Computed properties of Sr8Ir4CoPd3 (R3m)

Sr8Ir4CoPd3 was derived from Sr2IrNi (R3m) by replacing Ni by Pt, then replacing 25% of the Pt by Co in an ordered pattern, then replacing Pt by Pd.

We optimised the atoms and lattice with plane-wave PBEsol in Quantum ESPRESSO, keeping the symmetry. We then ran the hybrid HSE06 (VASP) and rMGGAC (VASP) on the result. For comparison we relaxed it with the machine-learned potential SevenNet-0.

Computing times, on virtual CPUs of a shared Intel Xeon server
Method | k-points | One run
PBEsol (Quantum ESPRESSO) | 4×4×4 | 5.9 min on 16 CPUs
rMGGAC (VASP) | 4×4×4 | not given
r2SCAN (VASP) | 4×4×4 | not given
HSE06 (VASP) | 4×4×4 | not given
SevenNet-0 | n/a | under 1 s on 1 CPU
PBEsol+DMFT (w2dynamics) | 6×6×6 | not given
One run is the wall time to compute the 16-atom cell from scratch, at fixed geometry with those k-points, plus any analysis of its bands, orbitals and charges, which differs between methods. HSE06 (VASP) takes its exact exchange from every second k-point along each axis. DMFT's k-points and times are for primitive cells, which can have fewer atoms, and one run covers its bands and all the iterations of its loop.

HSE06 tends to make a metal's bands too wide and its moments too large, so a GGA is often nearer to measurement. rMGGAC is the meta-GGA MGGAC with a revised correlation, which also depends on the kinetic energy density. The density of states is a broadened average over interpolated bands, and can be 20% or more from the value at the Fermi level itself. The spins were started parallel, and another order may lie lower.

The crystal is trigonal (R3m). Its primitive cell in extended XYZ format, in Å:
16
Lattice="-4.3128 7.4699 0 -4.3128 -7.4699 0 0 4.98 7.8599" pbc="T T T"
Co -2.156 6.225 5.924
Pd -4.282 2.472 5.927
Pd -4.343 9.942 5.927
Pd -6.469 6.26 5.927
Sr -8.615 4.974 7.857
Sr -2.156 1.245 7.828
Sr -6.469 1.258 7.857
Sr -4.324 4.974 7.857
Sr -4.327 4.972 3.992
Sr -6.469 1.262 3.992
Sr -2.156 1.245 4.019
Sr -4.298 -2.498 3.992
Ir -4.175 7.39 5.921
Ir -6.469 3.735 5.923
Ir -2.156 3.894 5.921
Ir -4.451 -0.08 5.921

Formation energy (eV/atom): PBEsol gives −0.198, SevenNet-0 gives −0.243
Spin moment per atom (μB): PBEsol gives 0.12, HSE06 gives 0.12, rMGGAC gives 0.15
Volume per atom (Å³): PBEsol gives 31.65, SevenNet-0 gives 35.24
Density of states within 0.4 eV of E_F (states/eV per atom): PBEsol gives 0.76, HSE06 gives 0.42, rMGGAC gives 0.56

It has no band gap in PBEsol. It has none in HSE06 either. Dynamical mean-field theory (PBEsol+DMFT in w2dynamics; U = 7.3 eV and J = 0.88 eV on Co d; U = 5.1 eV and J = 0.7 eV on Pd d) describes the paramagnet at 600 K. Such results depend on U and J. The paramagnet is a metal whose quasiparticles are damped, so its mass enhancement is rough. It has a mass enhancement of 2.4 and unscreened d moments of up to 1.3 μB.

At 0 K, SevenNet-0 finds almost no stiffness against one strain.